Relaxed structures: TiSi3C4

A uniaxial stress strained TiSi3C4 along [11-20]. Positive strain is tensile. Indices refer to the conventional cell of the ordered crystal (P3m1). The atoms and the rest of the lattice relaxed, so that the only stress is the imposed one.

TiSi3C4 (P3m1), -1.5% uniaxial strain along [11-20], relaxed in LDA (VASP):
{"group": "Cm", "cell": {"a": 5.422, "b": 3.073, "c": 10.281, "beta": 90.06}, "sites": [["C", "2a", 0.0013, 0, 0.9879], ["C", "2a", 0.1687, 0.5, 0.2633], ["C", "2a", 0.3308, 0, 0.7457], ["C", "2a", 0.4999, 0.5, 0.5033], ["Si", "2a", 0.1679, 0.5, 0.4438], ["Si", "2a", 0.3328, 0, 0.9317], ["Si", "2a", 0.499, 0.5, 0.6879], ["Ti", "2a", 0.4997, 0.5, 0.1882]]}

TiSi3C4 (P3m1), -3% uniaxial strain along [11-20], relaxed in LDA (VASP):
{"group": "Cm", "cell": {"a": 5.439, "b": 3.026, "c": 10.308, "beta": 90.15}, "sites": [["C", "2a", 0.003, 0, 0.9879], ["C", "2a", 0.1703, 0.5, 0.2639], ["C", "2a", 0.3284, 0, 0.7459], ["C", "2a", 0.4996, 0.5, 0.5038], ["Si", "2a", 0.169, 0.5, 0.4439], ["Si", "2a", 0.3325, 0, 0.9312], ["Si", "2a", 0.4981, 0.5, 0.6877], ["Ti", "2a", 0.499, 0.5, 0.1876]]}

TiSi3C4 (P3m1), -4.5% uniaxial strain along [11-20], relaxed in LDA (VASP):
{"group": "Cm", "cell": {"a": 5.456, "b": 2.979, "c": 10.334, "beta": 90.3}, "sites": [["C", "2a", 0.0054, 0, 0.9878], ["C", "2a", 0.1713, 0.5, 0.2646], ["C", "2a", 0.3264, 0, 0.7461], ["C", "2a", 0.4991, 0.5, 0.5042], ["Si", "2a", 0.1699, 0.5, 0.4441], ["Si", "2a", 0.3327, 0, 0.9307], ["Si", "2a", 0.4976, 0.5, 0.6875], ["Ti", "2a", 0.4976, 0.5, 0.187]]}

TiSi3C4 (P3m1), -4.5% uniaxial strain along [11-20], other dimensions held, relaxed in LDA (VASP):
{"group": "Cm", "cell": {"a": 5.403, "b": 2.979, "c": 10.253, "beta": 90.0}, "sites": [["C", "2a", 0.0024, 0, 0.0123], ["C", "2a", 0.1723, 0.5, 0.7356], ["C", "2a", 0.3264, 0, 0.2539], ["C", "2a", 0.4999, 0.5, 0.4959], ["Si", "2a", 0.1706, 0.5, 0.5559], ["Si", "2a", 0.331, 0, 0.0691], ["Si", "2a", 0.4975, 0.5, 0.3123], ["Ti", "2a", 0.4998, 0.5, 0.8131]]}
